Relaxed structures: ZrRuSi

In ZrRuSi at 3 GPa, every Ru atom was replaced by Mo, W or Re. Each began in the structure of ZrRuSi, and the atoms and the lattice relaxed at 3 GPa within its symmetry.

ZrMoSi (P-62m), at 3 GPa, relaxed in PBEsol (VASP):
{"group": "P-62m", "cell": {"a": 6.988, "c": 3.45}, "sites": [["Mo", "3f", 0, 0.257, 0], ["Si", "1b", 0, 0, 0.5], ["Si", "2c", "1/3", "2/3", 0], ["Zr", "3g", 0, 0.6008, 0.5]]}

ZrWSi (P-62m), at 3 GPa, relaxed in PBEsol (VASP):
{"group": "P-62m", "cell": {"a": 6.992, "c": 3.448}, "sites": [["Si", "1b", 0, 0, 0.5], ["Si", "2c", "1/3", "2/3", 0], ["W", "3f", 0, 0.2563, 0], ["Zr", "3g", 0, 0.5998, 0.5]]}

ZrReSi (P-62m), at 3 GPa, relaxed in PBEsol (VASP):
{"group": "P-62m", "cell": {"a": 6.916, "c": 3.382}, "sites": [["Re", "3f", 0, 0.2551, 0], ["Si", "1b", 0, 0, 0.5], ["Si", "2c", "1/3", "2/3", 0], ["Zr", "3g", 0, 0.5964, 0.5]]}
